Relaxed structures: NbMnFeAl

In NbMnFeAl, one Nb atom in 8 was replaced by V, Mo or Ta. All runs used one cell of 32 atoms, in which the atoms and the lattice relaxed.

NbMnFeAl (F-43m), spin-polarized, relaxed in r2SCAN:
{"group": "F-43m", "cell": {"a": 6.144}, "sites": [["Al", "4b", 0, 0, 0.5], ["Fe", "4c", 0.25, 0.25, 0.25], ["Mn", "4d", 0.25, 0.25, 0.75], ["Nb", "4a", 0, 0, 0]]}

NbMnFeAl (F-43m), spin-polarized, relaxed in r2SCAN+rVV10:
{"group": "F-43m", "cell": {"a": 6.126}, "sites": [["Al", "4b", 0, 0, 0.5], ["Fe", "4c", 0.25, 0.25, 0.25], ["Mn", "4d", 0.25, 0.25, 0.75], ["Nb", "4a", 0, 0, 0]]}

V substituting for Nb in NbMnFeAl (F-43m), 1 in 8, spin-polarized, relaxed in r2SCAN (doubtful):
{"group": "F-43m", "cell": {"a": 12.258}, "sites": [["Al", "4c", 0.25, 0.25, 0.25], ["Al", "4d", 0.25, 0.25, 0.75], ["Al", "24f", 0, 0, 0.2507], ["Fe", "16e", 0.1228, 0.1228, 0.8772], ["Fe", "16e", 0.125, 0.125, 0.375], ["Mn", "16e", 0.1221, 0.1221, 0.1221], ["Mn", "16e", 0.1253, 0.1253, 0.6253], ["Nb", "4b", 0, 0, 0.5], ["Nb", "24g", 0.0006, 0.25, 0.25], ["V", "4a", 0, 0, 0]]}

V substituting for Nb in NbMnFeAl (F-43m), 1 in 8, spin-polarized, relaxed in PBEsol:
{"group": "F-43m", "cell": {"a": 11.727}, "sites": [["Al", "4c", 0.25, 0.25, 0.25], ["Al", "4d", 0.25, 0.25, 0.75], ["Al", "24f", 0, 0, 0.2495], ["Fe", "16e", 0.1224, 0.1224, 0.8776], ["Fe", "16e", 0.1252, 0.1252, 0.3748], ["Mn", "16e", 0.1221, 0.1221, 0.1221], ["Mn", "16e", 0.125, 0.125, 0.625], ["Nb", "4b", 0, 0, 0.5], ["Nb", "24g", 0.0002, 0.25, 0.75], ["V", "4a", 0, 0, 0]]}

V substituting for Nb in NbMnFeAl (F-43m), 1 in 8, spin-polarized, relaxed in r2SCAN+rVV10 (doubtful):
{"group": "F-43m", "cell": {"a": 12.222}, "sites": [["Al", "4c", 0.25, 0.25, 0.25], ["Al", "4d", 0.25, 0.25, 0.75], ["Al", "24f", 0, 0, 0.2506], ["Fe", "16e", 0.1228, 0.1228, 0.8772], ["Fe", "16e", 0.125, 0.125, 0.375], ["Mn", "16e", 0.1221, 0.1221, 0.1221], ["Mn", "16e", 0.1253, 0.1253, 0.6253], ["Nb", "4b", 0, 0, 0.5], ["Nb", "24g", 0.0006, 0.25, 0.25], ["V", "4a", 0, 0, 0]]}

Mo substituting for Nb in NbMnFeAl (F-43m), 1 in 8, spin-polarized, relaxed in r2SCAN (doubtful):
{"group": "F-43m", "cell": {"a": 12.271}, "sites": [["Al", "4c", 0.25, 0.25, 0.25], ["Al", "4d", 0.25, 0.25, 0.75], ["Al", "24f", 0, 0, 0.25], ["Fe", "16e", 0.1239, 0.1239, 0.8761], ["Fe", "16e", 0.1248, 0.1248, 0.3752], ["Mn", "16e", 0.1233, 0.1233, 0.1233], ["Mn", "16e", 0.1251, 0.1251, 0.6251], ["Mo", "4a", 0, 0, 0], ["Nb", "4b", 0, 0, 0.5], ["Nb", "24g", 0.0004, 0.25, 0.25]]}

Mo substituting for Nb in NbMnFeAl (F-43m), 1 in 8, spin-polarized, relaxed in PBEsol:
{"group": "F-43m", "cell": {"a": 11.748}, "sites": [["Al", "4c", 0.25, 0.25, 0.25], ["Al", "4d", 0.25, 0.25, 0.75], ["Al", "24f", 0, 0, 0.2494], ["Fe", "16e", 0.1241, 0.1241, 0.8759], ["Fe", "16e", 0.1248, 0.1248, 0.3752], ["Mn", "16e", 0.1231, 0.1231, 0.1231], ["Mn", "16e", 0.125, 0.125, 0.625], ["Mo", "4a", 0, 0, 0], ["Nb", "4b", 0, 0, 0.5], ["Nb", "24g", 0.0003, 0.25, 0.25]]}

Mo substituting for Nb in NbMnFeAl (F-43m), 1 in 8, spin-polarized, relaxed in r2SCAN+rVV10 (doubtful):
{"group": "F-43m", "cell": {"a": 12.236}, "sites": [["Al", "4c", 0.25, 0.25, 0.25], ["Al", "4d", 0.25, 0.25, 0.75], ["Al", "24f", 0, 0, 0.25], ["Fe", "16e", 0.1239, 0.1239, 0.8761], ["Fe", "16e", 0.1248, 0.1248, 0.3752], ["Mn", "16e", 0.1233, 0.1233, 0.1233], ["Mn", "16e", 0.1251, 0.1251, 0.6251], ["Mo", "4a", 0, 0, 0], ["Nb", "4b", 0, 0, 0.5], ["Nb", "24g", 0.0004, 0.25, 0.25]]}

Ta substituting for Nb in NbMnFeAl (F-43m), 1 in 8, spin-polarized, relaxed in r2SCAN:
{"group": "F-43m", "cell": {"a": 12.281}, "sites": [["Al", "4c", 0.25, 0.25, 0.25], ["Al", "4d", 0.25, 0.25, 0.75], ["Al", "24f", 0, 0, 0.2496], ["Fe", "16e", 0.1246, 0.1246, 0.8754], ["Fe", "16e", 0.125, 0.125, 0.375], ["Mn", "16e", 0.1249, 0.1249, 0.6249], ["Mn", "16e", 0.1251, 0.1251, 0.1251], ["Nb", "4b", 0, 0, 0.5], ["Nb", "24g", 0.0001, 0.25, 0.75], ["Ta", "4a", 0, 0, 0]]}

Ta substituting for Nb in NbMnFeAl (F-43m), 1 in 8, spin-polarized, relaxed in PBEsol:
{"group": "F-43m", "cell": {"a": 11.772}, "sites": [["Al", "4c", 0.25, 0.25, 0.25], ["Al", "4d", 0.25, 0.25, 0.75], ["Al", "24f", 0, 0, 0.2496], ["Fe", "16e", 0.1249, 0.1249, 0.3751], ["Fe", "16e", 0.125, 0.125, 0.875], ["Mn", "16e", 0.125, 0.125, 0.625], ["Mn", "16e", 0.1252, 0.1252, 0.1252], ["Nb", "4b", 0, 0, 0.5], ["Nb", "24g", 0.0001, 0.25, 0.25], ["Ta", "4a", 0, 0, 0]]}

Ta substituting for Nb in NbMnFeAl (F-43m), 1 in 8, spin-polarized, relaxed in r2SCAN+rVV10:
{"group": "F-43m", "cell": {"a": 12.246}, "sites": [["Al", "4c", 0.25, 0.25, 0.25], ["Al", "4d", 0.25, 0.25, 0.75], ["Al", "24f", 0, 0, 0.2496], ["Fe", "16e", 0.1246, 0.1246, 0.8754], ["Fe", "16e", 0.125, 0.125, 0.375], ["Mn", "16e", 0.1249, 0.1249, 0.6249], ["Mn", "16e", 0.125, 0.125, 0.125], ["Nb", "4b", 0, 0, 0.5], ["Nb", "24g", 0.0001, 0.25, 0.75], ["Ta", "4a", 0, 0, 0]]}
